MgSb4 (P21/c)

MgSb4 was derived from CaP4 (P21/c) by replacing P by Sb, then replacing Ca by Mg.

PBEsol: plane-wave DFT (VASP), gave the structure
PET-MAD-S 1.6: machine-learned potential, relaxed for itself

Computing times, on virtual CPUs of a shared Intel Xeon server
Method | k-points | One run
PBEsol (VASP) | 6×5×4 | 3.5 min on 1 CPU
PET-MAD-S 1.6 | n/a | under 1 s on 1 CPU
One run is the wall time to compute the 10-atom cell from scratch, at fixed geometry with those k-points, plus any analysis of its bands, orbitals and charges, which differs between methods.

The density of states is a broadened average over interpolated bands, and can be 20% or more from the value at the Fermi level itself.

The crystal is monoclinic (P21/c). Its primitive cell in extended XYZ format, in Å:
10
Lattice="5.8182 0 -0.0946 0 6.085 0 -1.252 0 8.7409" pbc="T T T"
Sb 0.845 4.301 2.155
Sb 3.721 1.784 6.491
Sb 4.347 1.259 2.121
Sb 0.219 4.826 6.526
Sb 1.447 0.867 5.095
Sb 3.119 5.218 3.552
Sb 2.493 3.909 7.922
Sb 2.073 2.176 0.724
Mg -0.626 3.043 4.37
Mg 0 0 0

At 0 K, PET-MAD-S 1.6 finds no imaginary vibration in a supercell of 80 atoms.

Property | PBEsol | PET-MAD-S 1.6
Formation energy (eV/atom) | −0.055 | −0.148
Volume per atom (Å³) | 30.87 | 31.49
Bulk modulus (GPa) | 35 | 33
Density of states at E_F (states/eV per atom) | 0.17 | n/a
Shear modulus (GPa) | 16 | 20
Debye temperature from elasticity (K) | 181 | 203

It has no band gap in PBEsol, and the states at the Fermi level are mainly Sb p.